Relaxed structures: MgCu2SiSe4

In MgCu2SiSe4, every Cu atom was replaced by Li, Ag or Au. Each began in the structure of MgCu2SiSe4, and the atoms and the lattice relaxed within its symmetry.

MgCu2SiSe4 (Pmn21), relaxed in r2SCAN+rVV10+SOC:
{"group": "Pmn2_1", "cell": {"a": 7.923, "b": 6.748, "c": 6.492}, "sites": [["Cu", "4b", 0.2473, 0.8226, 0.9997], ["Mg", "2a", 0, 0.6541, 0.5113], ["Se", "2a", 0, 0.3027, 0.6557], ["Se", "2a", 0, 0.6476, 0.1136], ["Se", "4b", 0.232, 0.1583, 0.1326], ["Si", "2a", 0, 0.3235, 0.0088]]}

MgLi2SiSe4 (Pmn21), relaxed in PBEsol:
{"group": "Pmn2_1", "cell": {"a": 7.935, "b": 7.135, "c": 6.572}, "sites": [["Li", "4b", 0.2434, 0.8278, 0.0061], ["Mg", "2a", 0, 0.6434, 0.5128], ["Se", "2a", 0, 0.3121, 0.6599], ["Se", "2a", 0, 0.6278, 0.1176], ["Se", "4b", 0.2317, 0.1685, 0.1224], ["Si", "2a", 0, 0.3262, 0.0064]]}

MgLi2SiSe4 (Pmn21), relaxed in HSE06:
{"group": "Pmn2_1", "cell": {"a": 7.969, "b": 7.177, "c": 6.611}, "sites": [["Li", "4b", 0.2446, 0.8283, 0.0065], ["Mg", "2a", 0, 0.6433, 0.5116], ["Se", "2a", 0, 0.3153, 0.6625], ["Se", "2a", 0, 0.6266, 0.1181], ["Se", "4b", 0.2309, 0.1716, 0.121], ["Si", "2a", 0, 0.3275, 0.0065]]}

MgAg2SiSe4 (Pmn21), relaxed in HSE06:
{"group": "Pmn2_1", "cell": {"a": 8.026, "b": 7.361, "c": 6.863}, "sites": [["Ag", "4b", 0.2417, 0.8223, 0.9936], ["Mg", "2a", 0, 0.6416, 0.5171], ["Se", "2a", 0, 0.3294, 0.679], ["Se", "2a", 0, 0.6123, 0.138], ["Se", "4b", 0.2322, 0.1714, 0.1108], ["Si", "2a", 0, 0.3273, 0.011]]}

MgAu2SiSe4 (Pmn21), relaxed in PBEsol:
{"group": "Pmn2_1", "cell": {"a": 7.942, "b": 7.316, "c": 6.567}, "sites": [["Au", "4b", 0.1976, 0.7437, 0.9449], ["Mg", "2a", 0, 0.6456, 0.602], ["Se", "2a", 0, 0.2994, 0.6641], ["Se", "2a", 0, 0.5812, 0.1767], ["Se", "4b", 0.2333, 0.1345, 0.1054], ["Si", "2a", 0, 0.3004, 0.0106]]}

MgAu2SiSe4 (Pmn21), relaxed in r2SCAN+rVV10+SOC:
{"group": "Pmn2_1", "cell": {"a": 7.952, "b": 7.369, "c": 6.585}, "sites": [["Au", "4b", 0.1928, 0.7405, 0.9419], ["Mg", "2a", 0, 0.6453, 0.5974], ["Se", "2a", 0, 0.3028, 0.6687], ["Se", "2a", 0, 0.5779, 0.1783], ["Se", "4b", 0.2334, 0.1371, 0.1067], ["Si", "2a", 0, 0.2993, 0.012]]}

MgAu2SiSe4 (Pmn21), relaxed in HSE06:
{"group": "Pmn2_1", "cell": {"a": 8.013, "b": 7.826, "c": 6.646}, "sites": [["Au", "4b", 0.1999, 0.7225, 0.941], ["Mg", "2a", 0, 0.6393, 0.5918], ["Se", "2a", 0, 0.3177, 0.6745], ["Se", "2a", 0, 0.5778, 0.1728], ["Se", "4b", 0.2315, 0.1599, 0.1087], ["Si", "2a", 0, 0.313, 0.0153]]}
